Relaxed structures: Sc2InAl2N5

In Sc2InAl2N5, every In atom was replaced by Ga or Y. Each began in the structure of Sc2InAl2N5, and the atoms and the lattice relaxed within its symmetry.

Sc2InAl2N5 (R3m), relaxed in LDA (Quantum ESPRESSO):
{"group": "R3m", "cell": {"a": 3.053, "c": 37.389}, "sites": [["Al", "3a", 0, 0, 0.2016], ["Al", "3a", 0, 0, 0.5964], ["In", "3a", 0, 0, 0.9972], ["N", "3a", 0, 0, 0.1025], ["N", "3a", 0, 0, 0.2922], ["N", "3a", 0, 0, 0.5051], ["N", "3a", 0, 0, 0.7008], ["N", "3a", 0, 0, 0.8989], ["Sc", "3a", 0, 0, 0.4012], ["Sc", "3a", 0, 0, 0.804]]}

Sc2InAl2N5 (R3m), relaxed in r2SCAN0 (our DFT code):
{"group": "R3m", "cell": {"a": 3.069, "c": 37.616}, "sites": [["Al", "3a", 0, 0, 0.4036], ["Al", "3a", 0, 0, 0.7979], ["In", "3a", 0, 0, 0.0032], ["N", "3a", 0, 0, 0.1009], ["N", "3a", 0, 0, 0.2998], ["N", "3a", 0, 0, 0.4945], ["N", "3a", 0, 0, 0.7077], ["N", "3a", 0, 0, 0.8976], ["Sc", "3a", 0, 0, 0.1958], ["Sc", "3a", 0, 0, 0.5991]]}

Sc2InAl2N5 (R3m), relaxed in HSE06 (our DFT code):
{"group": "R3m", "cell": {"a": 3.078, "c": 37.704}, "sites": [["Al", "3a", 0, 0, 0.202], ["Al", "3a", 0, 0, 0.5964], ["In", "3a", 0, 0, 0.9969], ["N", "3a", 0, 0, 0.1025], ["N", "3a", 0, 0, 0.2922], ["N", "3a", 0, 0, 0.5054], ["N", "3a", 0, 0, 0.7004], ["N", "3a", 0, 0, 0.8991], ["Sc", "3a", 0, 0, 0.401], ["Sc", "3a", 0, 0, 0.8041]]}

Sc2GaAl2N5 (R3m), relaxed in r2SCAN+D3(BJ) (our DFT code):
{"group": "R3m", "cell": {"a": 3.011, "c": 36.758}, "sites": [["Al", "3a", 0, 0, 0.4007], ["Al", "3a", 0, 0, 0.7968], ["Ga", "3a", 0, 0, 0.0031], ["N", "3a", 0, 0, 0.0989], ["N", "3a", 0, 0, 0.3045], ["N", "3a", 0, 0, 0.4941], ["N", "3a", 0, 0, 0.7035], ["N", "3a", 0, 0, 0.8995], ["Sc", "3a", 0, 0, 0.1967], ["Sc", "3a", 0, 0, 0.6022]]}

Sc2GaAl2N5 (R3m), relaxed in r2SCAN0 (our DFT code):
{"group": "R3m", "cell": {"a": 3.007, "c": 36.705}, "sites": [["Al", "3a", 0, 0, 0.2033], ["Al", "3a", 0, 0, 0.5993], ["Ga", "3a", 0, 0, 0.9967], ["N", "3a", 0, 0, 0.1004], ["N", "3a", 0, 0, 0.2967], ["N", "3a", 0, 0, 0.5059], ["N", "3a", 0, 0, 0.6955], ["N", "3a", 0, 0, 0.9012], ["Sc", "3a", 0, 0, 0.3978], ["Sc", "3a", 0, 0, 0.8033]]}

Sc2GaAl2N5 (R3m), relaxed in HSE06 (our DFT code):
{"group": "R3m", "cell": {"a": 3.017, "c": 36.796}, "sites": [["Al", "3a", 0, 0, 0.2031], ["Al", "3a", 0, 0, 0.5992], ["Ga", "3a", 0, 0, 0.9969], ["N", "3a", 0, 0, 0.1005], ["N", "3a", 0, 0, 0.2966], ["N", "3a", 0, 0, 0.5057], ["N", "3a", 0, 0, 0.6957], ["N", "3a", 0, 0, 0.9011], ["Sc", "3a", 0, 0, 0.3979], ["Sc", "3a", 0, 0, 0.8033]]}

Sc2YAl2N5 (R3m), relaxed in LDA (Quantum ESPRESSO):
{"group": "R3m", "cell": {"a": 3.088, "c": 37.747}, "sites": [["Al", "3a", 0, 0, 0.2012], ["Al", "3a", 0, 0, 0.5954], ["N", "3a", 0, 0, 0.1035], ["N", "3a", 0, 0, 0.2909], ["N", "3a", 0, 0, 0.505], ["N", "3a", 0, 0, 0.702], ["N", "3a", 0, 0, 0.8981], ["Sc", "3a", 0, 0, 0.4029], ["Sc", "3a", 0, 0, 0.8045], ["Y", "3a", 0, 0, 0.9965]]}

Sc2YAl2N5 (R3m), relaxed in r2SCAN0 (our DFT code):
{"group": "R3m", "cell": {"a": 3.111, "c": 38.057}, "sites": [["Al", "3a", 0, 0, 0.4049], ["Al", "3a", 0, 0, 0.7984], ["N", "3a", 0, 0, 0.1018], ["N", "3a", 0, 0, 0.2983], ["N", "3a", 0, 0, 0.4946], ["N", "3a", 0, 0, 0.7092], ["N", "3a", 0, 0, 0.8964], ["Sc", "3a", 0, 0, 0.1953], ["Sc", "3a", 0, 0, 0.5973], ["Y", "3a", 0, 0, 0.0038]]}

Sc2GaAl2N5 (R3m), held on the lattice of Sc2InAl2N5, relaxed in r2SCAN+D3(BJ) (our DFT code):
{"group": "R3m", "cell": {"a": 3.073, "c": 37.692}, "sites": [["Al", "3a", 0, 0, 0.4007], ["Al", "3a", 0, 0, 0.797], ["Ga", "3a", 0, 0, 0.0029], ["N", "3a", 0, 0, 0.099], ["N", "3a", 0, 0, 0.3042], ["N", "3a", 0, 0, 0.4944], ["N", "3a", 0, 0, 0.7034], ["N", "3a", 0, 0, 0.8996], ["Sc", "3a", 0, 0, 0.1969], ["Sc", "3a", 0, 0, 0.602]]}

Sc2GaAl2N5 (R3m), held on the lattice of Sc2InAl2N5, relaxed in r2SCAN0 (our DFT code):
{"group": "R3m", "cell": {"a": 3.069, "c": 37.617}, "sites": [["Al", "3a", 0, 0, 0.2031], ["Al", "3a", 0, 0, 0.5994], ["Ga", "3a", 0, 0, 0.997], ["N", "3a", 0, 0, 0.1004], ["N", "3a", 0, 0, 0.2968], ["N", "3a", 0, 0, 0.5055], ["N", "3a", 0, 0, 0.6957], ["N", "3a", 0, 0, 0.9011], ["Sc", "3a", 0, 0, 0.3979], ["Sc", "3a", 0, 0, 0.8031]]}

Sc2GaAl2N5 (R3m), held on the lattice of Sc2InAl2N5, relaxed in HSE06 (our DFT code):
{"group": "R3m", "cell": {"a": 3.078, "c": 37.703}, "sites": [["Al", "3a", 0, 0, 0.4007], ["Al", "3a", 0, 0, 0.797], ["Ga", "3a", 0, 0, 0.0029], ["N", "3a", 0, 0, 0.099], ["N", "3a", 0, 0, 0.3041], ["N", "3a", 0, 0, 0.4946], ["N", "3a", 0, 0, 0.7033], ["N", "3a", 0, 0, 0.8996], ["Sc", "3a", 0, 0, 0.1969], ["Sc", "3a", 0, 0, 0.6019]]}
